Orthorhombic RuCo2Ni from first principles

This crystal was built from RhCo2Ni (Pmm2; itself made from Co by substitution) by replacing Rh by Ru.

VASP relaxed the cell in PBE, with PBE PAW potentials (Co, Ni, Ru_pv), a 450 eV cutoff, Gaussian smearing of 0.1 eV. That geometry also served for r2SCAN+rVV10 (VASP).

Computing times, on virtual CPUs of a shared server
Method | k-points | One run
PBE (VASP) | 14×9×8 | 3.4 min on 2 CPUs
r2SCAN+rVV10 (VASP) | 14×9×8 | 20 min on 4 CPUs
One run is the wall time to compute the 4-atom cell from scratch, at fixed geometry with those k-points, plus any analysis of its bands, orbitals and charges, which differs between methods.

The plasma energy is the unscreened one, from the bands' slopes on the Fermi surface, which was sampled on a fine grid of its own, and not on the k-mesh. It is not the plasmon's energy, which is shifted by transitions between bands. Among metals that have been measured, Drude fits to optical data mostly come within 10% of such values for simple and noble metals. They are up to about 40% lower for transition metals and their compounds, and lower still for strongly correlated ones. The mean over directions is a root mean square. Bulk RuCo2Ni was computed with parallel spins. At its relaxed geometry under PBE, the lower of two antiparallel starts ends about 20 meV per magnetic atom higher, and no other order was tried.

Property | PBE | r2SCAN+rVV10
Formation energy (eV/atom) | 0.107 | n/a
Spin moment per atom (μB) | 0.95 | 1.24
Volume per atom (Å³) | 11.68 | n/a
Drude plasma energy (mean over directions), in eV | 4.70 | n/a

It has no band gap in PBE, and the states at the Fermi level are mainly Co d, Ru d and Ni d.

In PBE it is unstable against its elements.

data_RuCo2Ni
_symmetry_space_group_name_H-M 'Pmm2'
_symmetry_Int_Tables_number 25
_cell_length_a 2.544
_cell_length_b 4.115
_cell_length_c 4.463
_cell_angle_alpha 90
_cell_angle_beta 90
_cell_angle_gamma 90
loop_
_atom_site_label
_atom_site_fract_x
_atom_site_fract_y
_atom_site_fract_z
Co1 0 0.5 0.6647
Co2 0.5 0 0.8299
Ni1 0 0 0.3398
Ru1 0.5 0.5 0.1656